Relaxed structures: AgAl

In AgAl, every Ag atom was replaced by Cu or Sb. Each began in the structure of AgAl, and the atoms and the lattice relaxed within its symmetry.

AgAl (Pmmn), relaxed in PBE+rVV10L (VASP):
{"group": "Pmmn", "origin": 2, "cell": {"a": 3.072, "b": 3.919, "c": 5.513}, "sites": [["Ag", "2a", 0.25, 0.25, 0.8578], ["Al", "2a", 0.25, 0.25, 0.366]]}

AgAl (Pmmn), relaxed in r2SCAN (our DFT code):
{"group": "Pmmn", "origin": 2, "cell": {"a": 3.031, "b": 3.913, "c": 5.505}, "sites": [["Ag", "2a", 0.25, 0.25, 0.8588], ["Al", "2a", 0.25, 0.25, 0.3676]]}

AgAl (Pmmn), relaxed in PBE (SIESTA):
{"group": "Pmmn", "origin": 2, "cell": {"a": 3.081, "b": 3.945, "c": 5.566}, "sites": [["Ag", "2a", 0.25, 0.25, 0.8587], ["Al", "2a", 0.25, 0.25, 0.3663]]}

CuAl (Pmmn), relaxed in PBE+rVV10L (VASP):
{"group": "Pmmn", "origin": 2, "cell": {"a": 2.835, "b": 3.699, "c": 5.181}, "sites": [["Al", "2a", 0.25, 0.25, 0.3535], ["Cu", "2a", 0.25, 0.25, 0.8646]]}

CuAl (Pmmn), relaxed in PBE (SIESTA):
{"group": "Pmmn", "origin": 2, "cell": {"a": 2.829, "b": 3.703, "c": 5.219}, "sites": [["Al", "2a", 0.25, 0.25, 0.3537], ["Cu", "2a", 0.25, 0.25, 0.8668]]}

SbAl (Pmmn), relaxed in PBEsol (our DFT code):
{"group": "Pmmn", "origin": 2, "cell": {"a": 3.779, "b": 3.852, "c": 6.401}, "sites": [["Al", "2a", 0.25, 0.25, 0.3545], ["Sb", "2a", 0.25, 0.25, 0.7898]]}

SbAl (Pmmn), relaxed in PBE+rVV10L (VASP):
{"group": "Pmmn", "origin": 2, "cell": {"a": 3.8, "b": 3.879, "c": 6.531}, "sites": [["Al", "2a", 0.25, 0.25, 0.3593], ["Sb", "2a", 0.25, 0.25, 0.7885]]}

SbAl (Pmmn), relaxed in r2SCAN (our DFT code) (doubtful: it relaxed to a cell whose proportions differ from the given one's by over 8%):
{"group": "Pmmn", "origin": 2, "cell": {"a": 3.772, "b": 3.858, "c": 7.101}, "sites": [["Al", "2a", 0.25, 0.25, 0.374], ["Sb", "2a", 0.25, 0.25, 0.7611]]}

SbAl (Pmmn), relaxed in PBE (SIESTA) (doubtful: it relaxed to a cell whose proportions differ from the given one's by over 8%):
{"group": "Pmmn", "origin": 2, "cell": {"a": 3.805, "b": 3.864, "c": 7.01}, "sites": [["Al", "2a", 0.25, 0.25, 0.374], ["Sb", "2a", 0.25, 0.25, 0.7719]]}

CuAl (Pmmn), held on the lattice of AgAl, relaxed in PBE+rVV10L (VASP):
{"group": "Pmmn", "origin": 2, "cell": {"a": 3.072, "b": 3.92, "c": 5.513}, "sites": [["Al", "2a", 0.25, 0.25, 0.3488], ["Cu", "2a", 0.25, 0.25, 0.8568]]}

CuAl (Pmmn), held on the lattice of AgAl, relaxed in r2SCAN (our DFT code):
{"group": "Pmmn", "origin": 2, "cell": {"a": 3.031, "b": 3.913, "c": 5.504}, "sites": [["Al", "2a", 0.25, 0.25, 0.3495], ["Cu", "2a", 0.25, 0.25, 0.8581]]}

CuAl (Pmmn), held on the lattice of AgAl, relaxed in PBE (SIESTA):
{"group": "Pmmn", "origin": 2, "cell": {"a": 3.08, "b": 3.947, "c": 5.566}, "sites": [["Al", "2a", 0.25, 0.25, 0.3484], ["Cu", "2a", 0.25, 0.25, 0.8622]]}
